Relaxed structures: Ag3Al7

The outermost plane of Al on both faces of a (110) film of Ag3Al7 was replaced by Co, In or Sn. The film has 40 atoms in its cell. They relaxed, at the in-plane lattice that an earlier step gave it.

A (110) film of Ag3Al7, about 12 Å thick ({551} on the underlying cubic axes), relaxed in PBEsol:
40
Lattice="5.5834 -0.0009 0 -1.657 10.0968 0 0 0 23.9644" pbc="T T F"
Al -0.217 8.393 6.682
Al 2.594 8.367 6.688
Al 0.007 4.331 7.177
Ag 2.773 4.284 7.202
Ag 0.007 0.398 7.723
Al 2.812 0.401 7.805
Ag 1.205 6.565 8.117
Al 3.996 6.46 8.207
Al 1.375 2.57 8.764
Al 4.191 2.59 8.766
Al -0.243 8.685 9.486
Al 2.568 8.698 9.483
Ag 2.757 4.73 10.029
Al -0.015 4.813 9.986
Ag 0.002 0.826 10.566
Al 2.793 0.82 10.572
Al 3.98 6.916 11.125
Ag 1.191 6.997 11.104
Al 4.181 3.019 11.646
Al 1.376 3.017 11.661
Al -0.255 9.185 12.319
Al 2.55 9.187 12.303
Al -0.054 5.287 12.84
Ag 2.735 5.206 12.861
Ag -0.002 1.282 13.399
Al 2.79 1.287 13.393
Ag 1.169 7.473 13.935
Al 3.941 7.39 13.979
Al 1.358 3.506 14.481
Al 4.17 3.519 14.478
Al -0.265 9.613 15.198
Al 2.551 9.633 15.2
Ag 2.721 5.638 15.847
Al -0.07 5.743 15.757
Ag -0.008 1.71 16.241
Al 2.771 1.706 16.159
Ag 1.153 7.919 16.762
Al 3.919 7.872 16.787
Al 1.332 3.836 17.277
Al 4.143 3.811 17.283

A (110) film of Ag3Al7, about 12 Å thick ({551} on the underlying cubic axes), relaxed in r2SCAN:
40
Lattice="5.5834 -0.0009 0 -1.657 10.0968 0 0 0 23.9644" pbc="T T F"
Al -0.203 8.427 6.663
Al 2.603 8.393 6.672
Al -0.005 4.318 7.181
Ag 2.78 4.281 7.161
Ag 0.012 0.433 7.687
Al 2.818 0.398 7.831
Ag 1.218 6.571 8.077
Al 4.021 6.492 8.191
Al 1.376 2.584 8.774
Al 4.184 2.595 8.779
Al -0.231 8.691 9.479
Al 2.581 8.697 9.477
Ag 2.752 4.74 10.013
Al -0.032 4.81 9.981
Ag 0.002 0.825 10.559
Al 2.794 0.817 10.581
Al 3.997 6.931 11.126
Ag 1.196 7 11.1
Al 4.176 3.02 11.647
Al 1.369 3.025 11.662
Al -0.25 9.183 12.318
Al 2.557 9.179 12.302
Al -0.071 5.272 12.838
Ag 2.73 5.203 12.865
Ag -0.003 1.282 13.405
Al 2.789 1.289 13.383
Al 3.958 7.393 13.983
Ag 1.174 7.463 13.951
Al 1.345 3.507 14.487
Al 4.157 3.512 14.486
Al -0.258 9.609 15.185
Al 2.55 9.62 15.19
Al -0.095 5.712 15.774
Ag 2.708 5.633 15.887
Al 2.765 1.709 16.134
Ag -0.013 1.674 16.277
Ag 1.147 7.923 16.803
Al 3.931 7.886 16.783
Al 1.323 3.81 17.292
Al 4.129 3.777 17.301

A (110) film of Ag3Al7, about 12 Å thick ({551} on the underlying cubic axes), with Co for the outermost Al, spin-polarized, relaxed in PBEsol:
40
Lattice="5.5834 -0.0009 0 -1.657 10.0968 0 0 0 23.5975" pbc="T T F"
Ag 2.794 4.313 6.973
Al -0.011 4.365 6.959
Co -0.401 8.524 7.096
Co 2.829 8.52 7.107
Al 2.854 0.23 7.448
Ag 0.056 0.706 7.434
Ag 1.204 6.556 7.864
Al 3.991 6.568 7.892
Al 4.168 2.581 8.541
Al 1.421 2.607 8.574
Al -0.245 8.732 9.36
Al 2.551 8.72 9.368
Ag 2.757 4.805 9.782
Al -0.045 4.874 9.759
Ag 0.009 0.838 10.373
Al 2.8 0.836 10.389
Al 3.968 6.939 10.97
Ag 1.181 7.018 10.955
Al 1.382 3.036 11.433
Al 4.183 3.04 11.425
Al -0.257 9.164 12.172
Al 2.544 9.167 12.164
Ag 2.745 5.186 12.643
Al -0.042 5.265 12.627
Ag -0.01 1.269 13.225
Al 2.783 1.271 13.208
Al 3.971 7.33 13.838
Ag 1.17 7.399 13.815
Al 1.375 3.483 14.229
Al 4.171 3.471 14.238
Al 2.505 9.596 15.024
Al -0.242 9.623 15.057
Al -0.064 5.636 15.705
Ag 2.722 5.648 15.734
Al 2.729 1.877 16.149
Ag -0.056 1.401 16.163
Co 1.097 3.683 16.49
Co 4.327 3.68 16.502
Al 3.937 7.839 16.639
Ag 1.132 7.89 16.625

A (110) film of Ag3Al7, about 12 Å thick ({551} on the underlying cubic axes), with In for the outermost Al, relaxed in PBEsol:
40
Lattice="5.5834 -0.0009 0 -1.657 10.0968 0 0 0 23.5975" pbc="T T F"
In -0.185 8.464 6.035
In 2.602 8.275 6.067
Ag 2.771 4.333 7.02
Al -0.003 4.37 6.988
Ag 0.005 0.462 7.567
Al 2.822 0.458 7.614
Al 4.012 6.479 8.045
Ag 1.205 6.587 8.003
Al 1.377 2.612 8.6
Al 4.188 2.629 8.596
Al -0.226 8.7 9.225
Al 2.58 8.712 9.219
Al -0.015 4.83 9.821
Ag 2.764 4.735 9.858
Ag -0.009 0.84 10.383
Al 2.786 0.819 10.378
Al 3.988 6.934 10.937
Ag 1.204 7.014 10.913
Al 1.373 3.019 11.507
Al 4.177 3.018 11.502
Al -0.251 9.186 12.095
Al 2.553 9.184 12.09
Ag 2.722 5.19 12.685
Al -0.062 5.269 12.661
Ag 0.009 1.268 13.214
Al 2.797 1.288 13.22
Ag 1.162 7.469 13.739
Al 3.941 7.374 13.777
Al 1.347 3.491 14.378
Al 4.152 3.503 14.373
Al -0.262 9.574 15.001
Al 2.549 9.592 14.998
Ag 2.721 5.617 15.595
Al -0.086 5.724 15.552
Ag -0.006 1.645 16.031
Al 2.761 1.648 15.984
Al 3.929 7.834 16.61
Ag 1.155 7.87 16.578
In 1.324 3.928 17.53
In 4.111 3.74 17.563

A (110) film of Ag3Al7, about 12 Å thick ({551} on the underlying cubic axes), with In for the outermost Al, relaxed in r2SCAN:
40
Lattice="5.5834 -0.0009 0 -1.657 10.0968 0 0 0 23.5975" pbc="T T F"
In 2.624 8.283 6.037
In -0.161 8.53 5.974
Ag 2.77 4.327 6.987
Al -0.018 4.356 7
Ag 0 0.489 7.529
Al 2.822 0.461 7.63
Al 4.033 6.503 8.032
Ag 1.209 6.598 7.962
Al 1.373 2.623 8.618
Al 4.176 2.631 8.607
Al -0.216 8.706 9.216
Al 2.589 8.71 9.216
Ag 2.761 4.746 9.848
Al -0.032 4.828 9.822
Ag -0.009 0.84 10.374
Al 2.786 0.82 10.383
Al 4.001 6.948 10.938
Ag 1.207 7.017 10.904
Al 1.366 3.026 11.511
Al 4.17 3.017 11.506
Al -0.244 9.186 12.091
Al 2.56 9.178 12.087
Ag 2.719 5.186 12.694
Al -0.075 5.255 12.659
Ag 0.009 1.268 13.223
Al 2.798 1.287 13.214
Ag 1.166 7.458 13.749
Al 3.958 7.376 13.776
Al 1.337 3.493 14.381
Al 4.142 3.497 14.381
Al -0.25 9.572 14.991
Al 2.553 9.581 14.98
Ag 2.717 5.606 15.636
Al -0.107 5.701 15.566
Al 2.761 1.646 15.967
Ag 0 1.618 16.069
Al 3.944 7.847 16.598
Ag 1.157 7.876 16.611
In 4.088 3.674 17.624
In 1.303 3.921 17.561

A (110) film of Ag3Al7, about 12 Å thick ({551} on the underlying cubic axes), with Sn for the outermost Al, relaxed in PBEsol:
40
Lattice="5.5834 -0.0009 0 -1.657 10.0968 0 0 0 23.5975" pbc="T T F"
Sn 2.591 7.029 5.619
Sn -0.196 8.383 6.185
Ag 2.788 4.44 6.919
Al 0.032 4.483 6.926
Ag 0.019 0.448 7.578
Al 2.877 0.417 7.589
Al 4.005 6.56 8.13
Ag 1.187 6.682 8.13
Al 1.415 2.65 8.486
Al 4.208 2.669 8.474
Al -0.233 8.764 9.298
Al 2.587 8.774 9.281
Ag 2.754 4.735 9.817
Al -0.022 4.827 9.771
Ag 0.013 0.89 10.386
Al 2.801 0.885 10.376
Al 3.974 6.941 10.968
Ag 1.189 7.03 10.952
Al 1.382 3.028 11.487
Al 4.188 3.038 11.461
Al -0.262 9.165 12.137
Al 2.544 9.175 12.111
Ag 2.737 5.173 12.646
Al -0.048 5.263 12.63
Ag -0.013 1.217 13.211
Al 2.782 1.222 13.222
Al 3.948 7.377 13.826
Ag 1.172 7.469 13.781
Al 1.339 3.429 14.317
Al 4.159 3.439 14.299
Al -0.282 9.534 15.124
Al 2.511 9.554 15.111
Ag 2.739 5.521 15.467
Al -0.079 5.643 15.468
Ag -0.019 1.66 16.019
Al 2.706 1.689 16.009
Al 3.894 7.72 16.672
Ag 1.138 7.763 16.679
Sn 4.122 3.82 17.413
Sn 1.335 5.174 17.978

A (110) film of Ag3Al7, about 12 Å thick ({551} on the underlying cubic axes), with Sn for the outermost Al, relaxed in r2SCAN:
40
Lattice="5.5834 -0.0009 0 -1.657 10.0968 0 0 0 23.5975" pbc="T T F"
Sn 2.641 7.003 5.546
Sn -0.152 8.417 6.126
Ag 2.784 4.415 6.889
Al 0.013 4.436 6.955
Ag -0.001 0.463 7.545
Al 2.859 0.421 7.619
Al 4.033 6.586 8.083
Ag 1.208 6.685 8.07
Al 1.404 2.652 8.517
Al 4.191 2.663 8.51
Al -0.225 8.759 9.279
Al 2.597 8.77 9.297
Al -0.046 4.837 9.765
Ag 2.746 4.752 9.808
Ag 0.01 0.891 10.379
Al 2.795 0.875 10.396
Ag 1.194 7.027 10.935
Al 3.99 6.95 10.966
Al 1.371 3.043 11.488
Al 4.179 3.047 11.468
Al -0.253 9.156 12.129
Al 2.555 9.161 12.109
Al -0.064 5.254 12.632
Ag 2.732 5.177 12.663
Ag -0.011 1.216 13.218
Al 2.788 1.232 13.202
Al 3.972 7.367 13.832
Ag 1.18 7.452 13.789
Al 1.329 3.433 14.3
Al 4.151 3.445 14.318
Al -0.265 9.54 15.087
Al 2.522 9.552 15.081
Ag 2.718 5.519 15.528
Al -0.107 5.618 15.515
Al 2.724 1.685 15.978
Ag 0 1.645 16.052
Al 3.913 7.768 16.643
Ag 1.142 7.789 16.708
Sn 4.078 3.786 17.472
Sn 1.285 5.201 18.051
